Computed properties of PbZn4Te5 (I4/mmm)

The starting structure is that of PbSn4Te5 (I4/mmm), with Sn replaced by Zn.

How was it computed?
The geometry is from r2SCAN (VASP, 450 eV cutoff) under symmetry constraints. Single-point runs followed with the hybrid HSE06 (VASP). Values from PBEsol (VASP) follow a separate relaxation.

Computing times, on virtual CPUs of a shared Intel Xeon server
Method | k-points | One run
r2SCAN (VASP) | 8×8×8 | 3.6 min on 16 CPUs
PBEsol (VASP) | 8×8×8 | 4 min on 2 CPUs
SCAN (VASP) | 8×8×8 | 5.8 min on 16 CPUs
HSE06 (VASP) | 8×8×8 | 1.8 h on 16 CPUs
One run is the wall time to compute the 10-atom cell from scratch, at fixed geometry with those k-points, plus any analysis of its bands, orbitals and charges, which differs between methods. HSE06 (VASP) takes its exact exchange from every second k-point along each axis.

A machine-learned potential finds that this structure, once disturbed, distorts and gains at least 158 meV per atom. Optical values are for the mean permittivity over polarisations, from direct transitions, broadened by 0.1 eV or more, and lack excitons, local fields and phonons. They have a k-mesh of their own (12×12×12), which can leave them a few per cent off. Free electrons have Gaussian fillings of 0.2 eV here, and an assumed damping of 0.1 eV. In tests on known metals, the reflectance of orange or red light was typically 5 points off, but up to 30 in coloured ones such as copper and gold. In tests on known crystals, the index and extinction at 193 nm were typically 0.1 off, and at times 0.6. HSE06 tends to make a metal's bands too wide and its moments too large, so a GGA is often nearer to measurement. The density of states is a broadened average over interpolated bands, and can be 20% or more from the value at the Fermi level itself.

Where are the atoms?
The crystal is tetragonal (I4/mmm). Its primitive cell in extended XYZ format, in Å:
10
Lattice="0 -4.246 0 -4.246 0 0 2.123 -2.123 -14.4472" pbc="T T T"
Zn -2.123 -2.123 -3.006
Zn 0 -4.246 -5.87
Zn -2.123 -2.123 -8.577
Zn 0 -4.246 -11.441
Te -2.123 -2.123 -11.334
Te -2.123 -2.123 0
Te 0 -4.246 -3.113
Te -2.123 -2.123 -5.841
Te 0 -4.246 -8.606
Pb 0 0 0

What does the calculation predict?
Formation energy (eV/atom): r2SCAN gives −0.211, PBEsol gives −0.129
Volume per atom (Å³): r2SCAN gives 26.05, PBEsol gives 25.09
Reflectance at 589 nm (%): r2SCAN gives 48.3, PBEsol gives 55.2
Refractive index at 589 nm: r2SCAN gives 4.45, PBEsol gives 4.70
Extinction coefficient at 193 nm: r2SCAN gives 1.71, PBEsol gives 2.07
Density of states at E_F (states/eV per atom): r2SCAN gives 0.34, HSE06 gives 0.26, PBEsol gives 0.39

It has no band gap in r2SCAN, and the states at the Fermi level are mainly Te p. It has none in HSE06 either.

What is known of its stability?
At 0 K, the machine-learned potential MACE-MPA-0 finds it unstable, with imaginary vibration at the zone centre (down to 80i cm⁻¹).